Relaxed structures: Hg2Zn3Se4Te

In Hg2Zn3Se4Te, a fraction x of the Se atoms was replaced by S. Every composition used one cell of 20 atoms with 8 of these sites, and the atoms and the lattice relaxed.

Hg2Zn3Se4Te (Cm), relaxed in r2SCAN (VASP):
{"group": "Cm", "cell": {"a": 7.289, "b": 4.214, "c": 17.475, "beta": 97.95}, "sites": [["Hg", "2a", 0.2015, 0, 0.6018], ["Hg", "2a", 0.2979, 0.5, 0.3878], ["Se", "2a", 0.0548, 0.5, 0.6623], ["Se", "2a", 0.1512, 0, 0.4491], ["Se", "2a", 0.2426, 0.5, 0.2343], ["Se", "2a", 0.35, 0, 0.0515], ["Te", "2a", 0.4526, 0.5, 0.8572], ["Zn", "2a", 0.0028, 0, 0.0096], ["Zn", "2a", 0.1013, 0.5, 0.8029], ["Zn", "2a", 0.3953, 0, 0.1934]]}

Hg2Zn3Se4Te (Cm), relaxed in PBEsol (VASP):
{"group": "Cm", "cell": {"a": 7.235, "b": 4.194, "c": 17.38, "beta": 97.88}, "sites": [["Hg", "2a", 0.2004, 0, 0.6014], ["Hg", "2a", 0.2962, 0.5, 0.388], ["Se", "2a", 0.0542, 0.5, 0.6618], ["Se", "2a", 0.1503, 0, 0.4492], ["Se", "2a", 0.2447, 0.5, 0.2346], ["Se", "2a", 0.3506, 0, 0.0515], ["Te", "2a", 0.4523, 0.5, 0.8573], ["Zn", "2a", 0.0034, 0, 0.0101], ["Zn", "2a", 0.1003, 0.5, 0.8023], ["Zn", "2a", 0.3976, 0, 0.1939]]}

Hg2Zn3Se3STe (Pm), relaxed in PBEsol (VASP):
{"group": "Pm", "cell": {"a": 7.174, "b": 4.15, "c": 17.231, "beta": 97.91}, "sites": [["Hg", "1a", 0.2049, 0, 0.6193], ["Hg", "1a", 0.8077, 0, 0.3934], ["Hg", "1b", 0.29, 0.5, 0.3993], ["Hg", "1b", 0.7036, 0.5, 0.6083], ["S", "1a", 0.2555, 0, 0.7673], ["S", "1b", 0.9469, 0.5, 0.3383], ["Se", "1a", 0.4463, 0, 0.3402], ["Se", "1a", 0.6472, 0, 0.9466], ["Se", "1a", 0.8555, 0, 0.5476], ["Se", "1b", 0.15, 0.5, 0.9473], ["Se", "1b", 0.3447, 0.5, 0.5527], ["Se", "1b", 0.7554, 0.5, 0.7632], ["Te", "1a", 0.0455, 0, 0.1434], ["Te", "1b", 0.5509, 0.5, 0.1443], ["Zn", "1a", 0.3979, 0, 0.1988], ["Zn", "1a", 0.5926, 0, 0.8028], ["Zn", "1a", 0.9947, 0, 0.989], ["Zn", "1b", 0.1097, 0.5, 0.8038], ["Zn", "1b", 0.4977, 0.5, 0.9905], ["Zn", "1b", 0.9035, 0.5, 0.2039]]}

Hg2Zn3Se2S2Te (Pm), relaxed in r2SCAN (VASP):
{"group": "Pm", "cell": {"a": 7.149, "b": 4.137, "c": 17.188, "beta": 98.03}, "sites": [["Hg", "1a", 0.1901, 0, 0.6094], ["Hg", "1a", 0.8012, 0, 0.3847], ["Hg", "1b", 0.3068, 0.5, 0.413], ["Hg", "1b", 0.7049, 0.5, 0.6158], ["S", "1b", 0.1488, 0.5, 0.9468], ["S", "1b", 0.3496, 0.5, 0.5588], ["S", "1b", 0.7567, 0.5, 0.7657], ["S", "1b", 0.9599, 0.5, 0.339], ["Se", "1a", 0.2533, 0, 0.7654], ["Se", "1a", 0.4374, 0, 0.3404], ["Se", "1a", 0.6508, 0, 0.9459], ["Se", "1a", 0.8375, 0, 0.5446], ["Te", "1a", 0.0469, 0, 0.1412], ["Te", "1b", 0.552, 0.5, 0.143], ["Zn", "1a", 0.0061, 0, 0.987], ["Zn", "1a", 0.3985, 0, 0.1977], ["Zn", "1a", 0.6092, 0, 0.8026], ["Zn", "1b", 0.0947, 0.5, 0.8085], ["Zn", "1b", 0.4881, 0.5, 0.9873], ["Zn", "1b", 0.9075, 0.5, 0.2033]]}

Hg2Zn3Se2S2Te (Pm), relaxed in PBEsol (VASP):
{"group": "Pm", "cell": {"a": 7.105, "b": 4.107, "c": 17.1, "beta": 98.0}, "sites": [["Hg", "1a", 0.2, 0, 0.61], ["Hg", "1a", 0.8053, 0, 0.3897], ["Hg", "1b", 0.3015, 0.5, 0.4104], ["Hg", "1b", 0.7032, 0.5, 0.6147], ["S", "1b", 0.1467, 0.5, 0.9464], ["S", "1b", 0.3513, 0.5, 0.5568], ["S", "1b", 0.7558, 0.5, 0.7648], ["S", "1b", 0.9571, 0.5, 0.3393], ["Se", "1a", 0.2538, 0, 0.7655], ["Se", "1a", 0.4414, 0, 0.3414], ["Se", "1a", 0.6495, 0, 0.9459], ["Se", "1a", 0.8443, 0, 0.5466], ["Te", "1a", 0.0458, 0, 0.141], ["Te", "1b", 0.5498, 0.5, 0.1423], ["Zn", "1a", 0.0046, 0, 0.9862], ["Zn", "1a", 0.3975, 0, 0.1995], ["Zn", "1a", 0.61, 0, 0.802], ["Zn", "1b", 0.0926, 0.5, 0.8074], ["Zn", "1b", 0.4848, 0.5, 0.9861], ["Zn", "1b", 0.905, 0.5, 0.204]]}

Hg2Zn3SeS3Te (Pm), relaxed in PBEsol (VASP):
{"group": "Pm", "cell": {"a": 7.027, "b": 4.077, "c": 16.945, "beta": 97.86}, "sites": [["Hg", "1a", 0.2028, 0, 0.6186], ["Hg", "1a", 0.8069, 0, 0.4025], ["Hg", "1b", 0.2957, 0.5, 0.3908], ["Hg", "1b", 0.7059, 0.5, 0.6067], ["S", "1a", 0.2541, 0, 0.7688], ["S", "1a", 0.4537, 0, 0.3402], ["S", "1a", 0.647, 0, 0.9467], ["S", "1a", 0.8549, 0, 0.5511], ["S", "1b", 0.1487, 0.5, 0.947], ["S", "1b", 0.942, 0.5, 0.3397], ["Se", "1b", 0.3431, 0.5, 0.548], ["Se", "1b", 0.755, 0.5, 0.7641], ["Te", "1a", 0.0481, 0, 0.1419], ["Te", "1b", 0.5465, 0.5, 0.1409], ["Zn", "1a", 0.4043, 0, 0.2044], ["Zn", "1a", 0.5936, 0, 0.8075], ["Zn", "1a", 0.9934, 0, 0.9845], ["Zn", "1b", 0.1094, 0.5, 0.8083], ["Zn", "1b", 0.494, 0.5, 0.9846], ["Zn", "1b", 0.9005, 0.5, 0.2037]]}

Hg2Zn3S4Te (Cm), relaxed in r2SCAN (VASP):
{"group": "Cm", "cell": {"a": 7.012, "b": 4.072, "c": 16.893, "beta": 97.85}, "sites": [["Hg", "2a", 0.1996, 0, 0.5989], ["Hg", "2a", 0.2974, 0.5, 0.3874], ["S", "2a", 0.0534, 0.5, 0.6585], ["S", "2a", 0.1513, 0, 0.4476], ["S", "2a", 0.2467, 0.5, 0.2349], ["S", "2a", 0.3507, 0, 0.0562], ["Te", "2a", 0.4515, 0.5, 0.8587], ["Zn", "2a", 0.0031, 0, 0.0162], ["Zn", "2a", 0.0958, 0.5, 0.7957], ["Zn", "2a", 0.4005, 0, 0.1959]]}

Hg2Zn3S4Te (Cm), relaxed in PBEsol (VASP):
{"group": "Cm", "cell": {"a": 6.961, "b": 4.04, "c": 16.796, "beta": 97.8}, "sites": [["Hg", "2a", 0.1994, 0, 0.5981], ["Hg", "2a", 0.2963, 0.5, 0.3876], ["S", "2a", 0.053, 0.5, 0.6577], ["S", "2a", 0.15, 0, 0.4474], ["S", "2a", 0.2443, 0.5, 0.2352], ["S", "2a", 0.3524, 0, 0.0563], ["Te", "2a", 0.4533, 0.5, 0.8592], ["Zn", "2a", 0.0061, 0, 0.0174], ["Zn", "2a", 0.0974, 0.5, 0.7945], ["Zn", "2a", 0.3979, 0, 0.1966]]}
